Magnetic moments of Nd3Ni2Si3 (Cmcm)

The starting structure is that of Lu3Ir2Ge3 (Cmcm), with Lu replaced by Nd, Ir replaced by Ni, and Ge replaced by Si.

VASP relaxed the atoms and the lattice in PBE, with PBE PAW potentials (Si, Ni_pv, Nd_3), a 520 eV cutoff, Gaussian smearing of 0.1 eV and 7×7×2 k-points along the computed cell's own vectors. The spins are collinear and spin–orbit coupling is left out, so no moment has an orbital part. An atom's moment is the part within a sphere round it, so the atoms' moments needn't add up to the cell's.

Computing times, on virtual CPUs of a shared server
Method | k-points | Work | Runs | Total CPU time
PBE (VASP) | 7×7×2 | 1 cell of 16 atoms, relaxed | 5 | 3.5 h
A total includes any relaxation, mostly from another method's geometry, and further runs for band edges, spin states, other properties or references, whose cells and meshes can differ.

The 4f electrons of Nd are frozen in the core, as in Nd³⁺, so no computed moment includes theirs. By Hund's rules the free ion has 3.27 μB, from spin and orbit together, and a crystal's field can lower that. The PBE formation energy is against the pure elements, each relaxed by the same method, and has no fitted corrections. In a test on known compounds, such values lay typically 0.05 eV per atom from measured enthalpies, and over 0.18 in one case of ten. It doesn't show whether the crystal is stable against other compounds.

The crystal is orthorhombic (Cmcm). Its 16-atom cell in POSCAR format:
Nd3Ni2Si3
1.0
2.0602 -5.4924 0
2.0602 5.4924 0
0 0 14.2554
Si Ni Nd
6 4 6
Direct
0.8422 0.1578 0.5385
0.8422 0.1578 0.9615
0.8339 0.1661 0.25
0.1578 0.8422 0.0385
0.1578 0.8422 0.4615
0.1661 0.8339 0.75
0.2823 0.7177 0.6019
0.7177 0.2823 0.1019
0.2823 0.7177 0.8981
0.7177 0.2823 0.3981
0.427 0.573 0.3936
0.427 0.573 0.1064
0.8642 0.1358 0.75
0.1358 0.8642 0.25
0.573 0.427 0.6064
0.573 0.427 0.8936

Spin moments in μB, without the 4f electrons of Nd, in the same order of atoms:
PBE: 0.00 0.00 0.00 0.00 0.00 0.00 0.00 0.00 0.00 0.00 0.00 0.00 0.00 0.00 0.00 0.00

Property | Method and value
Net spin moment of the 16-atom cell, without the 4f electrons of Nd | PBE gives 0.00 μB
Formation energy | PBE gives −0.703 eV/atom
Volume | PBE gives 20.16 Å³ per atom

In PBE the state given has no atom with a moment of 0.1 μB or more, and no gap or one of under 0.1 eV. Its spins started with sizes of 1.5 μB on Ni. The crystal was first relaxed from a start with parallel spins, and two other patterns of signs were then tried at that geometry. Both ended with much the same moments as the first. An order that wasn't tried may lie lower. The relaxation kept the symmetry of the atoms and their starting spins. Any distortions of under 0.02 Å were then averaged out.